Magnetic moments of NaFeAs3O9 (P-6c2)

The starting structure is that of KMgP3O9 (P-6c2), with Mg replaced by Fe, K replaced by Na, and P replaced by As.

Method
VASP relaxed the atoms and the lattice in PBE+U, with PBE PAW potentials (O, Na_pv, Fe_pv, As), a 520 eV cutoff, Gaussian smearing of 0.05 eV, U = 5.3 eV on Fe d and 4×4×2 k-points along the computed cell's own vectors. r2SCAN was run once at that geometry, with no U, from the same starting spins. The spins are collinear and spin–orbit coupling is left out, so no moment has an orbital part. An atom's moment is the part within a sphere round it, so the atoms' moments needn't add up to the cell's. In a test, such moments on V to Ni lay typically 0.2 to 0.4 μB from measured ordered moments. In a test, a search of spin orders like the one below ended with antiparallel spins for three in four known antiferromagnets, and with parallel ones for seven in eight ferromagnets.

Computing times, on virtual CPUs of a shared server
Method | k-points | Work | Runs | Total CPU time
PBE+U (VASP) | 4×4×2 | 1 cell of 28 atoms, relaxed | 6 | 2.2 h
r2SCAN (VASP) | 4×4×2 | 1 cell of 28 atoms, fixed geometry | 1 | 46 min
A total includes any relaxation, mostly from another method's geometry, and further runs for band edges, spin states, other properties or references, whose cells and meshes can differ.

The PBE+U formation energy is against the pure elements, each relaxed by the same method but with no U on Fe. It includes the fitted corrections of Wang et al. (2021) that the Materials Project uses: −0.687 eV for each O and −2.256 eV for each Fe. In a test on known compounds, such values lay typically 0.05 eV per atom from measured enthalpies, and over 0.18 in one case of ten. It doesn't show whether the crystal is stable against other compounds.

Results
Property | Method and value
Net spin moment of the 28-atom cell | PBE+U gives 0.00 μB, r2SCAN gives 0.00 μB
Formation energy | PBE+U gives −1.714 eV/atom
Volume | PBE+U gives 15.29 Å³ per atom

In PBE+U the state given has antiparallel spins that cancel, and a gap at the computed k-points. Its spins started with sizes of 5 μB on Fe. The crystal was first relaxed from a start with parallel spins, and one other pattern of signs was then tried at that geometry. That lay 4 meV per atom of Fe below the first state, so it was relaxed in its turn and is the one given. The first had parallel spins, with a net moment of 8.00 μB for this cell. So small a difference leaves the true order open. The relaxation kept the symmetry of the atoms and their starting spins. Any distortions of under 0.02 Å were then averaged out.

Structure
The crystal is hexagonal (P-6c2). Its 28-atom cell in fractional coordinates:
a, b, c = 6.926, 6.926, 10.307 Å; α, β, γ = 90°, 90°, 120°
O 0.3848 0.3029 0.6087
O 0.6971 0.6152 0.3913
O 0.6971 0.0818 0.6087
O 0.9182 0.6152 0.6087
O 0.6971 0.0818 0.8913
O 0.9182 0.6152 0.8913
O 0.3848 0.3029 0.8913
O 0.9182 0.3029 0.1087
O 0.3848 0.0818 0.1087
O 0.3848 0.0818 0.3913
O 0.5893 0.8827 0.25
O 0.2934 0.4107 0.25
O 0.1173 0.7066 0.25
O 0.1173 0.4107 0.75
O 0.2934 0.8827 0.75
O 0.5893 0.7066 0.75
O 0.6971 0.6152 0.1087
O 0.9182 0.3029 0.3913
Na 0 0 0.5
Na 0 0 0
Fe 0.6667 0.3333 0.5
Fe 0.6667 0.3333 0
As 0.3792 0.42 0.75
As 0.3792 0.9591 0.25
As 0.0409 0.42 0.25
As 0.58 0.6208 0.25
As 0.58 0.9591 0.75
As 0.0409 0.6208 0.75

Spin moments in μB, in the same order of atoms:
PBE+U: 0.01 0.01 0.01 0.01 −0.01 −0.01 −0.01 −0.01 −0.01 0.01 0.00 0.00 0.00 0.00 0.00 0.00 −0.01 0.01 0.00 0.00 3.76 −3.76 0.00 0.00 0.00 0.00 0.00 0.00
r2SCAN: 0.02 0.02 0.02 0.02 −0.02 −0.02 −0.02 −0.02 −0.02 0.02 0.00 0.00 0.00 0.00 0.00 0.00 −0.02 0.02 0.00 0.00 3.71 −3.71 0.00 0.00 0.00 0.00 0.00 0.00